Relaxed structures: MgGa

In MgGa, every Ga atom was replaced by Al or In. Each began in the structure of MgGa, and the atoms and the lattice relaxed within its symmetry.

MgAl (C2/m), relaxed in r2SCAN (VASP):
{"group": "C2/m", "cell": {"a": 10.008, "b": 2.97, "c": 5.197, "beta": 101.1}, "sites": [["Al", "4i", 0.1326, 0.5, 0.8767], ["Mg", "4i", 0.1194, 0, 0.3648]]}

MgAl (C2/m), relaxed in PBEsol (VASP):
{"group": "C2/m", "cell": {"a": 10.04, "b": 2.973, "c": 5.213, "beta": 100.99}, "sites": [["Al", "4i", 0.1318, 0.5, 0.8772], ["Mg", "4i", 0.1199, 0, 0.3654]]}

MgAl (C2/m), relaxed in MS0 (VASP):
{"group": "C2/m", "cell": {"a": 10.235, "b": 2.989, "c": 5.129, "beta": 99.74}, "sites": [["Al", "4i", 0.1299, 0.5, 0.8754], ["Mg", "4i", 0.1218, 0, 0.3678]]}

MgAl (C2/m), relaxed in vdW-DF-cx (SIESTA):
{"group": "C2/m", "cell": {"a": 10.195, "b": 3.001, "c": 5.267, "beta": 101.81}, "sites": [["Al", "4i", 0.1331, 0.5, 0.8739], ["Mg", "4i", 0.1196, 0, 0.3637]]}

MgIn (C2/m), relaxed in r2SCAN (VASP):
{"group": "C2/m", "cell": {"a": 11.489, "b": 3.342, "c": 5.167, "beta": 111.04}, "sites": [["In", "4i", 0.1232, 0.5, 0.7911], ["Mg", "4i", 0.1246, 0, 0.2939]]}

MgIn (C2/m), relaxed in PBEsol (VASP):
{"group": "C2/m", "cell": {"a": 11.386, "b": 3.361, "c": 5.155, "beta": 111.64}, "sites": [["In", "4i", 0.1238, 0.5, 0.7945], ["Mg", "4i", 0.1241, 0, 0.2967]]}

MgIn (C2/m), relaxed in MS0 (VASP):
{"group": "C2/m", "cell": {"a": 11.284, "b": 3.341, "c": 5.202, "beta": 109.74}, "sites": [["In", "4i", 0.1257, 0.5, 0.8018], ["Mg", "4i", 0.1217, 0, 0.3029]]}

MgIn (C2/m), relaxed in vdW-DF-cx (SIESTA):
{"group": "C2/m", "cell": {"a": 11.526, "b": 3.382, "c": 5.217, "beta": 111.76}, "sites": [["In", "4i", 0.1233, 0.5, 0.7935], ["Mg", "4i", 0.1248, 0, 0.2959]]}

MgAl (C2/m), held on the lattice of MgGa, relaxed in r2SCAN (VASP):
{"group": "C2/m", "cell": {"a": 10.408, "b": 3.161, "c": 4.823, "beta": 107.69}, "sites": [["Al", "4i", 0.1408, 0.5, 0.8503], ["Mg", "4i", 0.1129, 0, 0.3342]]}

MgAl (C2/m), held on the lattice of MgGa, relaxed in PBEsol (VASP):
{"group": "C2/m", "cell": {"a": 10.361, "b": 3.174, "c": 4.84, "beta": 108.25}, "sites": [["Al", "4i", 0.1396, 0.5, 0.8495], ["Mg", "4i", 0.1138, 0, 0.3345]]}

MgAl (C2/m), held on the lattice of MgGa, relaxed in MS0 (VASP):
{"group": "C2/m", "cell": {"a": 10.322, "b": 3.19, "c": 4.872, "beta": 108.32}, "sites": [["Al", "4i", 0.1392, 0.5, 0.8416], ["Mg", "4i", 0.1154, 0, 0.3309]]}

MgAl (C2/m), held on the lattice of MgGa, relaxed in vdW-DF-cx (SIESTA):
{"group": "C2/m", "cell": {"a": 10.57, "b": 3.213, "c": 4.891, "beta": 108.49}, "sites": [["Al", "4i", 0.1415, 0.5, 0.8451], ["Mg", "4i", 0.112, 0, 0.3289]]}
